Relaxed structures: ZrSe

In ZrSe, every Zr atom was replaced by Ti or Sn. Each began in the structure of ZrSe, and the atoms and the lattice relaxed within its symmetry.

ZrSe (P-6m2), relaxed in PBEsol (VASP):
{"group": "P-6m2", "cell": {"a": 3.533, "c": 3.601}, "sites": [["Se", "1b", 0, 0, 0.5], ["Zr", "1e", "2/3", "1/3", 0]]}

ZrSe (P-6m2), relaxed in LDA (Quantum ESPRESSO):
{"group": "P-6m2", "cell": {"a": 3.507, "c": 3.573}, "sites": [["Se", "1b", 0, 0, 0.5], ["Zr", "1e", "2/3", "1/3", 0]]}

ZrSe (P-6m2), relaxed in MS1 (VASP):
{"group": "P-6m2", "cell": {"a": 3.572, "c": 3.624}, "sites": [["Se", "1b", 0, 0, 0.5], ["Zr", "1e", "2/3", "1/3", 0]]}

ZrSe (P-6m2), relaxed in HSE06 (VASP):
{"group": "P-6m2", "cell": {"a": 3.554, "c": 3.605}, "sites": [["Se", "1b", 0, 0, 0.5], ["Zr", "1e", "2/3", "1/3", 0]]}

TiSe (P-6m2), relaxed in PBEsol (VASP):
{"group": "P-6m2", "cell": {"a": 3.37, "c": 3.359}, "sites": [["Se", "1b", 0, 0, 0.5], ["Ti", "1e", "2/3", "1/3", 0]]}

TiSe (P-6m2), relaxed in LDA (Quantum ESPRESSO):
{"group": "P-6m2", "cell": {"a": 3.34, "c": 3.328}, "sites": [["Se", "1b", 0, 0, 0.5], ["Ti", "1e", "2/3", "1/3", 0]]}

TiSe (P-6m2), relaxed in MS1 (VASP):
{"group": "P-6m2", "cell": {"a": 3.416, "c": 3.381}, "sites": [["Se", "1b", 0, 0, 0.5], ["Ti", "1e", "2/3", "1/3", 0]]}

TiSe (P-6m2), relaxed in HSE06 (VASP):
{"group": "P-6m2", "cell": {"a": 3.381, "c": 3.358}, "sites": [["Se", "1b", 0, 0, 0.5], ["Ti", "1e", "2/3", "1/3", 0]]}

SnSe (P-6m2), unstable to distortion according to a learned potential, relaxed in PBEsol (VASP):
{"group": "P-6m2", "cell": {"a": 3.931, "c": 3.883}, "sites": [["Se", "1b", 0, 0, 0.5], ["Sn", "1e", "2/3", "1/3", 0]]}

SnSe (P-6m2), unstable to distortion according to a learned potential, relaxed in LDA (Quantum ESPRESSO):
{"group": "P-6m2", "cell": {"a": 3.883, "c": 3.859}, "sites": [["Se", "1b", 0, 0, 0.5], ["Sn", "1e", "2/3", "1/3", 0]]}

SnSe (P-6m2), unstable to distortion according to a learned potential, relaxed in r2SCAN (VASP):
{"group": "P-6m2", "cell": {"a": 4.027, "c": 3.896}, "sites": [["Se", "1b", 0, 0, 0.5], ["Sn", "1e", "2/3", "1/3", 0]]}

SnSe (P-6m2), unstable to distortion according to a learned potential, relaxed in MS1 (VASP):
{"group": "P-6m2", "cell": {"a": 4.008, "c": 3.896}, "sites": [["Se", "1b", 0, 0, 0.5], ["Sn", "1e", "2/3", "1/3", 0]]}

SnSe (P-6m2), unstable to distortion according to a learned potential, relaxed in HSE06 (VASP):
{"group": "P-6m2", "cell": {"a": 4.012, "c": 3.896}, "sites": [["Se", "1b", 0, 0, 0.5], ["Sn", "1e", "2/3", "1/3", 0]]}

TiSe (P-6m2), held on the lattice of ZrSe, relaxed in PBEsol (VASP):
{"group": "P-6m2", "cell": {"a": 3.533, "c": 3.601}, "sites": [["Se", "1b", 0, 0, 0.5], ["Ti", "1e", "2/3", "1/3", 0]]}

TiSe (P-6m2), held on the lattice of ZrSe, relaxed in LDA (Quantum ESPRESSO):
{"group": "P-6m2", "cell": {"a": 3.507, "c": 3.573}, "sites": [["Se", "1b", 0, 0, 0.5], ["Ti", "1e", "2/3", "1/3", 0]]}

TiSe (P-6m2), held on the lattice of ZrSe, relaxed in r2SCAN (VASP):
{"group": "P-6m2", "cell": {"a": 3.58, "c": 3.627}, "sites": [["Se", "1b", 0, 0, 0.5], ["Ti", "1e", "2/3", "1/3", 0]]}

TiSe (P-6m2), held on the lattice of ZrSe, relaxed in MS1 (VASP):
{"group": "P-6m2", "cell": {"a": 3.572, "c": 3.624}, "sites": [["Se", "1b", 0, 0, 0.5], ["Ti", "1e", "2/3", "1/3", 0]]}

TiSe (P-6m2), held on the lattice of ZrSe, relaxed in HSE06 (VASP):
{"group": "P-6m2", "cell": {"a": 3.554, "c": 3.605}, "sites": [["Se", "1b", 0, 0, 0.5], ["Ti", "1e", "2/3", "1/3", 0]]}
